Relaxed structures: Y8CSe3S4

In Y8CSe3S4, one Y atom in 16 (next to 3 S and 3 Se) was replaced by La or Lu. All runs used one cell of 32 atoms, in which the atoms and the lattice relaxed.

Y8CSe3S4 (R-3m), relaxed in r2SCAN+D3(BJ)-ATM:
{"group": "R-3m", "cell": {"a": 7.901, "c": 19.102}, "sites": [["C", "3a", 0, 0, 0], ["S", "3b", 0, 0, 0.5], ["S", "9d", 0, 0.5, 0.5], ["Se", "9e", 0, 0.5, 0], ["Y", "6c", 0, 0, 0.2432], ["Y", "18h", 0.0351, 0.5175, 0.7462]]}

Y8CSe3S4 (R-3m), relaxed in HSEsol:
{"group": "R-3m", "cell": {"a": 7.834, "c": 18.94}, "sites": [["C", "3a", 0, 0, 0], ["S", "3b", 0, 0, 0.5], ["S", "9d", 0, 0.5, 0.5], ["Se", "9e", 0, 0.5, 0], ["Y", "6c", 0, 0, 0.2433], ["Y", "18h", 0.0347, 0.5173, 0.7462]]}

Y8CSe3S4 (R-3m), relaxed in HSE06:
{"group": "R-3m", "cell": {"a": 7.905, "c": 19.102}, "sites": [["C", "3a", 0, 0, 0], ["S", "3b", 0, 0, 0.5], ["S", "9d", 0, 0.5, 0.5], ["Se", "9e", 0, 0.5, 0], ["Y", "6c", 0, 0, 0.2432], ["Y", "18h", 0.0361, 0.518, 0.7459]]}

La substituting for Y (next to 3 S and 3 Se) in Y8CSe3S4 (R-3m), 1 in 16, relaxed in r2SCAN:
{"group": "R3m", "cell": {"a": 7.968, "c": 38.543}, "sites": [["C", "3a", 0, 0, 0.5], ["C", "3a", 0, 0, 0.9998], ["La", "3a", 0, 0, 0.1228], ["S", "3a", 0, 0, 0.25], ["S", "3a", 0, 0, 0.7499], ["S", "9b", 0.0017, 0.5008, 0.2504], ["S", "9b", 0.1714, 0.3428, 0.0819], ["Se", "9b", 0.0109, 0.5055, 0.5016], ["Se", "9b", 0.1677, 0.3355, 0.3328], ["Y", "3a", 0, 0, 0.3765], ["Y", "3a", 0, 0, 0.6214], ["Y", "3a", 0, 0, 0.8801], ["Y", "9b", 0.0362, 0.5181, 0.6271], ["Y", "9b", 0.0364, 0.5182, 0.1271], ["Y", "9b", 0.1849, 0.3697, 0.706], ["Y", "9b", 0.1849, 0.3698, 0.2062]]}

La substituting for Y (next to 3 S and 3 Se) in Y8CSe3S4 (R-3m), 1 in 16, relaxed in PBEsol:
{"group": "R3m", "cell": {"a": 7.866, "c": 38.056}, "sites": [["C", "3a", 0, 0, 0.5], ["C", "3a", 0, 0, 0.9999], ["La", "3a", 0, 0, 0.1229], ["S", "3a", 0, 0, 0.25], ["S", "3a", 0, 0, 0.7498], ["S", "9b", 0.0018, 0.5009, 0.2504], ["S", "9b", 0.171, 0.342, 0.0819], ["Se", "9b", 0.0109, 0.5054, 0.5015], ["Se", "9b", 0.1677, 0.3354, 0.3329], ["Y", "3a", 0, 0, 0.3765], ["Y", "3a", 0, 0, 0.6215], ["Y", "3a", 0, 0, 0.88], ["Y", "9b", 0.034, 0.517, 0.6268], ["Y", "9b", 0.0345, 0.5173, 0.1268], ["Y", "9b", 0.1837, 0.3674, 0.7062], ["Y", "9b", 0.1839, 0.3677, 0.2065]]}

La substituting for Y (next to 3 S and 3 Se) in Y8CSe3S4 (R-3m), 1 in 16, relaxed in r2SCAN+D3(BJ)-ATM:
{"group": "R3m", "cell": {"a": 7.935, "c": 38.398}, "sites": [["C", "3a", 0, 0, 0.0001], ["C", "3a", 0, 0, 0.5], ["La", "3a", 0, 0, 0.8772], ["S", "3a", 0, 0, 0.2502], ["S", "3a", 0, 0, 0.75], ["S", "9b", 0.0095, 0.5047, 0.2515], ["S", "9b", 0.1675, 0.3351, 0.083], ["Se", "9b", 0.0022, 0.5011, 0.0005], ["Se", "9b", 0.1721, 0.3443, 0.8317], ["Y", "3a", 0, 0, 0.1199], ["Y", "3a", 0, 0, 0.3785], ["Y", "3a", 0, 0, 0.6235], ["Y", "9b", 0.0357, 0.5179, 0.6273], ["Y", "9b", 0.0358, 0.5179, 0.127], ["Y", "9b", 0.1845, 0.3689, 0.7063], ["Y", "9b", 0.1846, 0.3691, 0.2063]]}

La substituting for Y (next to 3 S and 3 Se) in Y8CSe3S4 (R-3m), 1 in 16, relaxed in HSEsol:
{"group": "R3m", "cell": {"a": 7.869, "c": 38.067}, "sites": [["C", "3a", 0, 0, 0.0001], ["C", "3a", 0, 0, 0.5001], ["La", "3a", 0, 0, 0.8772], ["S", "3a", 0, 0, 0.2502], ["S", "3a", 0, 0, 0.75], ["S", "9b", 0.0095, 0.5047, 0.2515], ["S", "9b", 0.1676, 0.3351, 0.083], ["Se", "9b", 0.0023, 0.5011, 0.0005], ["Se", "9b", 0.1723, 0.3446, 0.8317], ["Y", "3a", 0, 0, 0.1199], ["Y", "3a", 0, 0, 0.3785], ["Y", "3a", 0, 0, 0.6236], ["Y", "9b", 0.0352, 0.5176, 0.127], ["Y", "9b", 0.0354, 0.5177, 0.6272], ["Y", "9b", 0.1842, 0.3685, 0.7063], ["Y", "9b", 0.1843, 0.3687, 0.2064]]}

La substituting for Y (next to 3 S and 3 Se) in Y8CSe3S4 (R-3m), 1 in 16, relaxed in HSE06:
{"group": "R3m", "cell": {"a": 7.94, "c": 38.401}, "sites": [["C", "3a", 0, 0, 0.4999], ["C", "3a", 0, 0, 0.9999], ["La", "3a", 0, 0, 0.1227], ["S", "3a", 0, 0, 0.25], ["S", "3a", 0, 0, 0.7499], ["S", "9b", 0.0017, 0.5009, 0.2503], ["S", "9b", 0.1715, 0.3429, 0.0819], ["Se", "9b", 0.0111, 0.5056, 0.5016], ["Se", "9b", 0.1678, 0.3356, 0.3329], ["Y", "3a", 0, 0, 0.3765], ["Y", "3a", 0, 0, 0.6215], ["Y", "3a", 0, 0, 0.8801], ["Y", "9b", 0.0366, 0.5183, 0.6272], ["Y", "9b", 0.0367, 0.5184, 0.1272], ["Y", "9b", 0.185, 0.37, 0.2062], ["Y", "9b", 0.1851, 0.3703, 0.7059]]}

Lu substituting for Y (next to 3 S and 3 Se) in Y8CSe3S4 (R-3m), 1 in 16, relaxed in r2SCAN:
{"group": "R3m", "cell": {"a": 7.918, "c": 38.274}, "sites": [["C", "3a", 0, 0, 0], ["C", "3a", 0, 0, 0.5001], ["Lu", "3a", 0, 0, 0.1211], ["S", "3a", 0, 0, 0.25], ["S", "3a", 0, 0, 0.7501], ["S", "9b", 0.005, 0.5025, 0.7507], ["S", "9b", 0.1671, 0.3342, 0.5832], ["Se", "9b", 0.001, 0.5005, 0.0002], ["Se", "9b", 0.1694, 0.3387, 0.8326], ["Y", "3a", 0, 0, 0.3793], ["Y", "3a", 0, 0, 0.6216], ["Y", "3a", 0, 0, 0.8777], ["Y", "9b", 0.0354, 0.5177, 0.6269], ["Y", "9b", 0.0359, 0.5179, 0.127], ["Y", "9b", 0.1843, 0.3686, 0.7064], ["Y", "9b", 0.1845, 0.369, 0.2064]]}

Lu substituting for Y (next to 3 S and 3 Se) in Y8CSe3S4 (R-3m), 1 in 16, relaxed in PBEsol:
{"group": "R3m", "cell": {"a": 7.821, "c": 37.796}, "sites": [["C", "3a", 0, 0, 0.4999], ["C", "3a", 0, 0, 0], ["Lu", "3a", 0, 0, 0.8788], ["S", "3a", 0, 0, 0.2499], ["S", "3a", 0, 0, 0.75], ["S", "9b", 0.0009, 0.5005, 0.7501], ["S", "9b", 0.1689, 0.3377, 0.5827], ["Se", "9b", 0.0053, 0.5027, 0.5007], ["Se", "9b", 0.1672, 0.3343, 0.3332], ["Y", "3a", 0, 0, 0.1225], ["Y", "3a", 0, 0, 0.3783], ["Y", "3a", 0, 0, 0.6209], ["Y", "9b", 0.0334, 0.5167, 0.6267], ["Y", "9b", 0.0337, 0.5169, 0.1267], ["Y", "9b", 0.1834, 0.3668, 0.7066], ["Y", "9b", 0.1835, 0.3671, 0.2066]]}

Lu substituting for Y (next to 3 S and 3 Se) in Y8CSe3S4 (R-3m), 1 in 16, relaxed in r2SCAN+D3(BJ)-ATM:
{"group": "R3m", "cell": {"a": 7.888, "c": 38.12}, "sites": [["C", "3a", 0, 0, 0], ["C", "3a", 0, 0, 0.5001], ["Lu", "3a", 0, 0, 0.1211], ["S", "3a", 0, 0, 0.25], ["S", "3a", 0, 0, 0.7501], ["S", "9b", 0.005, 0.5025, 0.7507], ["S", "9b", 0.1671, 0.3342, 0.5832], ["Se", "9b", 0.001, 0.5005, 0.0002], ["Se", "9b", 0.1693, 0.3387, 0.8326], ["Y", "3a", 0, 0, 0.3792], ["Y", "3a", 0, 0, 0.6217], ["Y", "3a", 0, 0, 0.8776], ["Y", "9b", 0.0348, 0.5174, 0.6269], ["Y", "9b", 0.0353, 0.5176, 0.1269], ["Y", "9b", 0.184, 0.368, 0.7065], ["Y", "9b", 0.1842, 0.3684, 0.2065]]}

Lu substituting for Y (next to 3 S and 3 Se) in Y8CSe3S4 (R-3m), 1 in 16, relaxed in HSEsol:
{"group": "R3m", "cell": {"a": 7.827, "c": 37.792}, "sites": [["C", "3a", 0, 0, 0.4999], ["C", "3a", 0, 0, 0], ["Lu", "3a", 0, 0, 0.8787], ["S", "3a", 0, 0, 0.25], ["S", "3a", 0, 0, 0.75], ["S", "9b", 0.0008, 0.5004, 0.7501], ["S", "9b", 0.1687, 0.3374, 0.5828], ["Se", "9b", 0.0046, 0.5023, 0.5006], ["Se", "9b", 0.1671, 0.3342, 0.3332], ["Y", "3a", 0, 0, 0.1223], ["Y", "3a", 0, 0, 0.3783], ["Y", "3a", 0, 0, 0.621], ["Y", "9b", 0.0343, 0.5171, 0.6268], ["Y", "9b", 0.0348, 0.5174, 0.1269], ["Y", "9b", 0.1839, 0.3678, 0.7065], ["Y", "9b", 0.1841, 0.3683, 0.2064]]}

Lu substituting for Y (next to 3 S and 3 Se) in Y8CSe3S4 (R-3m), 1 in 16, relaxed in HSE06:
{"group": "R3m", "cell": {"a": 7.896, "c": 38.135}, "sites": [["C", "3a", 0, 0, 0], ["C", "3a", 0, 0, 0.5001], ["Lu", "3a", 0, 0, 0.1213], ["S", "3a", 0, 0, 0.25], ["S", "3a", 0, 0, 0.75], ["S", "9b", 0.0041, 0.5021, 0.7505], ["S", "9b", 0.167, 0.3341, 0.5832], ["Se", "9b", 0.0009, 0.5004, 0.0001], ["Se", "9b", 0.1689, 0.3377, 0.8327], ["Y", "3a", 0, 0, 0.379], ["Y", "3a", 0, 0, 0.6217], ["Y", "3a", 0, 0, 0.8778], ["Y", "9b", 0.0359, 0.5179, 0.627], ["Y", "9b", 0.0364, 0.5182, 0.1271], ["Y", "9b", 0.1845, 0.369, 0.7063], ["Y", "9b", 0.1848, 0.3696, 0.2063]]}
